Relaxed structures: HfPd4Al3

In HfPd4Al3, one Hf atom in 4 was replaced by Zr, Nb or Ta. All runs used one cell of 32 atoms, in which the atoms and the lattice relaxed.

HfPd4Al3 (R-3m), relaxed in BEEF-vdW (VASP):
{"group": "R-3m", "cell": {"a": 4.471, "c": 21.903}, "sites": [["Al", "3b", 0, 0, 0.5], ["Al", "6c", 0, 0, 0.2501], ["Hf", "3a", 0, 0, 0], ["Pd", "6c", 0, 0, 0.1278], ["Pd", "6c", 0, 0, 0.381]]}

HfPd4Al3 (R-3m), relaxed in r2SCAN+rVV10 (our DFT code):
{"group": "R-3m", "cell": {"a": 4.402, "c": 21.68}, "sites": [["Al", "3b", 0, 0, 0.5], ["Al", "6c", 0, 0, 0.249], ["Hf", "3a", 0, 0, 0], ["Pd", "6c", 0, 0, 0.1275], ["Pd", "6c", 0, 0, 0.3813]]}

HfPd4Al3 (R-3m), relaxed in HSE06 (our DFT code):
{"group": "R-3m", "cell": {"a": 4.434, "c": 21.617}, "sites": [["Al", "3b", 0, 0, 0.5], ["Al", "6c", 0, 0, 0.2495], ["Hf", "3a", 0, 0, 0], ["Pd", "6c", 0, 0, 0.1279], ["Pd", "6c", 0, 0, 0.3808]]}

Zr substituting for Hf in HfPd4Al3 (R-3m), 1 in 4, relaxed in r2SCAN (our DFT code):
{"group": "R-3m", "cell": {"a": 8.82, "c": 21.847}, "sites": [["Al", "3b", 0, 0, 0.5], ["Al", "6c", 0, 0, 0.2492], ["Al", "9d", 0, 0.5, 0.5], ["Al", "18h", 0.0004, 0.5002, 0.2492], ["Hf", "9e", 0, 0.5, 0], ["Pd", "6c", 0, 0, 0.1282], ["Pd", "6c", 0, 0, 0.3821], ["Pd", "18h", 0.0009, 0.5005, 0.1276], ["Pd", "18h", 0.0022, 0.5011, 0.3832], ["Zr", "3a", 0, 0, 0]]}

Zr substituting for Hf in HfPd4Al3 (R-3m), 1 in 4, relaxed in PBEsol (our DFT code):
{"group": "R-3m", "cell": {"a": 8.789, "c": 21.729}, "sites": [["Al", "3b", 0, 0, 0.5], ["Al", "6c", 0, 0, 0.2497], ["Al", "9d", 0, 0.5, 0.5], ["Al", "18h", 0, 0.5, 0.2499], ["Hf", "9e", 0, 0.5, 0], ["Pd", "6c", 0, 0, 0.1282], ["Pd", "6c", 0, 0, 0.3821], ["Pd", "18h", 0.0009, 0.5005, 0.1276], ["Pd", "18h", 0.0022, 0.5011, 0.383], ["Zr", "3a", 0, 0, 0]]}

Zr substituting for Hf in HfPd4Al3 (R-3m), 1 in 4, relaxed in BEEF-vdW (VASP):
{"group": "R-3m", "cell": {"a": 8.944, "c": 21.957}, "sites": [["Al", "3b", 0, 0, 0.5], ["Al", "6c", 0, 0, 0.2502], ["Al", "9d", 0, 0.5, 0.5], ["Al", "18h", 0, 0.5, 0.2504], ["Hf", "9e", 0, 0.5, 0], ["Pd", "6c", 0, 0, 0.1286], ["Pd", "6c", 0, 0, 0.3814], ["Pd", "18h", 0.0011, 0.5005, 0.1279], ["Pd", "18h", 0.0026, 0.5013, 0.3822], ["Zr", "3a", 0, 0, 0]]}

Zr substituting for Hf in HfPd4Al3 (R-3m), 1 in 4, relaxed in r2SCAN+rVV10 (our DFT code):
{"group": "R-3m", "cell": {"a": 8.8, "c": 21.753}, "sites": [["Al", "3b", 0, 0, 0.5], ["Al", "6c", 0, 0, 0.2491], ["Al", "9d", 0, 0.5, 0.5], ["Al", "18h", 0.0004, 0.5002, 0.2491], ["Hf", "9e", 0, 0.5, 0], ["Pd", "6c", 0, 0, 0.1282], ["Pd", "6c", 0, 0, 0.3817], ["Pd", "18h", 0.0008, 0.5004, 0.1276], ["Pd", "18h", 0.0023, 0.5011, 0.3826], ["Zr", "3a", 0, 0, 0]]}

Zr substituting for Hf in HfPd4Al3 (R-3m), 1 in 4, relaxed in HSE06 (our DFT code):
{"group": "R-3m", "cell": {"a": 8.871, "c": 21.636}, "sites": [["Al", "3b", 0, 0, 0.5], ["Al", "6c", 0, 0, 0.2498], ["Al", "9d", 0, 0.5, 0.5], ["Al", "18h", 0.0001, 0.5001, 0.2498], ["Hf", "9e", 0, 0.5, 0], ["Pd", "6c", 0, 0, 0.1285], ["Pd", "6c", 0, 0, 0.3811], ["Pd", "18h", 0.0007, 0.5004, 0.128], ["Pd", "18h", 0.0016, 0.5008, 0.3815], ["Zr", "3a", 0, 0, 0]]}

Nb substituting for Hf in HfPd4Al3 (R-3m), 1 in 4, relaxed in r2SCAN (our DFT code):
{"group": "R-3m", "cell": {"a": 8.798, "c": 21.791}, "sites": [["Al", "3b", 0, 0, 0.5], ["Al", "6c", 0, 0, 0.2495], ["Al", "9d", 0, 0.5, 0.5], ["Al", "18h", 0.0036, 0.5018, 0.7501], ["Hf", "9e", 0, 0.5, 0], ["Nb", "3a", 0, 0, 0], ["Pd", "6c", 0, 0, 0.128], ["Pd", "6c", 0, 0, 0.3845], ["Pd", "18h", 0.0015, 0.5007, 0.1275], ["Pd", "18h", 0.002, 0.501, 0.6186]]}

Nb substituting for Hf in HfPd4Al3 (R-3m), 1 in 4, relaxed in PBEsol (our DFT code):
{"group": "R-3m", "cell": {"a": 8.763, "c": 21.697}, "sites": [["Al", "3b", 0, 0, 0.5], ["Al", "6c", 0, 0, 0.2501], ["Al", "9d", 0, 0.5, 0.5], ["Al", "18h", 0.0041, 0.5021, 0.7493], ["Hf", "9e", 0, 0.5, 0], ["Nb", "3a", 0, 0, 0], ["Pd", "6c", 0, 0, 0.1282], ["Pd", "6c", 0, 0, 0.3845], ["Pd", "18h", 0.0013, 0.5007, 0.6182], ["Pd", "18h", 0.0021, 0.5011, 0.1276]]}

Nb substituting for Hf in HfPd4Al3 (R-3m), 1 in 4, relaxed in BEEF-vdW (VASP):
{"group": "R-3m", "cell": {"a": 8.916, "c": 21.927}, "sites": [["Al", "3b", 0, 0, 0.5], ["Al", "6c", 0, 0, 0.2507], ["Al", "9d", 0, 0.5, 0.5], ["Al", "18h", 0.005, 0.5025, 0.7487], ["Hf", "9e", 0, 0.5, 0], ["Nb", "3a", 0, 0, 0], ["Pd", "6c", 0, 0, 0.1286], ["Pd", "6c", 0, 0, 0.3836], ["Pd", "18h", 0, 0.5, 0.6188], ["Pd", "18h", 0.0026, 0.5013, 0.1279]]}

Nb substituting for Hf in HfPd4Al3 (R-3m), 1 in 4, relaxed in r2SCAN+rVV10 (our DFT code):
{"group": "R-3m", "cell": {"a": 8.778, "c": 21.7}, "sites": [["Al", "3b", 0, 0, 0.5], ["Al", "6c", 0, 0, 0.2494], ["Al", "9d", 0, 0.5, 0.5], ["Al", "18h", 0.0035, 0.5018, 0.7503], ["Hf", "9e", 0, 0.5, 0], ["Nb", "3a", 0, 0, 0], ["Pd", "6c", 0, 0, 0.1279], ["Pd", "6c", 0, 0, 0.384], ["Pd", "18h", 0.0015, 0.5007, 0.1275], ["Pd", "18h", 0.0019, 0.5009, 0.6191]]}

Nb substituting for Hf in HfPd4Al3 (R-3m), 1 in 4, relaxed in HSE06 (our DFT code):
{"group": "R-3m", "cell": {"a": 8.833, "c": 21.661}, "sites": [["Al", "3b", 0, 0, 0.5], ["Al", "6c", 0, 0, 0.2494], ["Al", "9d", 0, 0.5, 0.5], ["Al", "18h", 0.0045, 0.5023, 0.7503], ["Hf", "9e", 0, 0.5, 0], ["Nb", "3a", 0, 0, 0], ["Pd", "6c", 0, 0, 0.1277], ["Pd", "6c", 0, 0, 0.3841], ["Pd", "18h", 0.0011, 0.5006, 0.1276], ["Pd", "18h", 0.0032, 0.5016, 0.6206]]}

Ta substituting for Hf in HfPd4Al3 (R-3m), 1 in 4, relaxed in r2SCAN (our DFT code):
{"group": "R-3m", "cell": {"a": 8.813, "c": 21.706}, "sites": [["Al", "3b", 0, 0, 0.5], ["Al", "6c", 0, 0, 0.2497], ["Al", "9d", 0, 0.5, 0.5], ["Al", "18h", 0.0027, 0.5013, 0.7506], ["Hf", "9e", 0, 0.5, 0], ["Pd", "6c", 0, 0, 0.127], ["Pd", "6c", 0, 0, 0.3837], ["Pd", "18h", 0.0002, 0.5001, 0.8726], ["Pd", "18h", 0.005, 0.5025, 0.6202], ["Ta", "3a", 0, 0, 0]]}

Ta substituting for Hf in HfPd4Al3 (R-3m), 1 in 4, relaxed in PBEsol (our DFT code):
{"group": "R-3m", "cell": {"a": 8.776, "c": 21.629}, "sites": [["Al", "3b", 0, 0, 0.5], ["Al", "6c", 0, 0, 0.2503], ["Al", "9d", 0, 0.5, 0.5], ["Al", "18h", 0.0026, 0.5013, 0.75], ["Hf", "9e", 0, 0.5, 0], ["Pd", "6c", 0, 0, 0.1272], ["Pd", "6c", 0, 0, 0.3838], ["Pd", "18h", 0.0002, 0.5001, 0.1275], ["Pd", "18h", 0.0046, 0.5023, 0.6196], ["Ta", "3a", 0, 0, 0]]}

Ta substituting for Hf in HfPd4Al3 (R-3m), 1 in 4, relaxed in BEEF-vdW (VASP):
{"group": "R-3m", "cell": {"a": 8.924, "c": 21.876}, "sites": [["Al", "3b", 0, 0, 0.5], ["Al", "6c", 0, 0, 0.2507], ["Al", "9d", 0, 0.5, 0.5], ["Al", "18h", 0.0034, 0.5017, 0.7494], ["Hf", "9e", 0, 0.5, 0], ["Pd", "6c", 0, 0, 0.1275], ["Pd", "6c", 0, 0, 0.383], ["Pd", "18h", 0.0007, 0.5003, 0.1278], ["Pd", "18h", 0.0035, 0.5018, 0.6202], ["Ta", "3a", 0, 0, 0]]}

Ta substituting for Hf in HfPd4Al3 (R-3m), 1 in 4, relaxed in r2SCAN+rVV10 (our DFT code):
{"group": "R-3m", "cell": {"a": 8.789, "c": 21.629}, "sites": [["Al", "3b", 0, 0, 0.5], ["Al", "6c", 0, 0, 0.2495], ["Al", "9d", 0, 0.5, 0.5], ["Al", "18h", 0.0027, 0.5013, 0.7507], ["Hf", "9e", 0, 0.5, 0], ["Pd", "6c", 0, 0, 0.1269], ["Pd", "6c", 0, 0, 0.3832], ["Pd", "18h", 0, 0.5, 0.8726], ["Pd", "18h", 0.0047, 0.5024, 0.6206], ["Ta", "3a", 0, 0, 0]]}

Ta substituting for Hf in HfPd4Al3 (R-3m), 1 in 4, relaxed in HSE06 (our DFT code):
{"group": "R-3m", "cell": {"a": 8.842, "c": 21.615}, "sites": [["Al", "3b", 0, 0, 0.5], ["Al", "6c", 0, 0, 0.2497], ["Al", "9d", 0, 0.5, 0.5], ["Al", "18h", 0.0037, 0.5019, 0.7505], ["Hf", "9e", 0, 0.5, 0], ["Pd", "6c", 0, 0, 0.1271], ["Pd", "6c", 0, 0, 0.3834], ["Pd", "18h", 0.0001, 0.5001, 0.8724], ["Pd", "18h", 0.0055, 0.5027, 0.6215], ["Ta", "3a", 0, 0, 0]]}
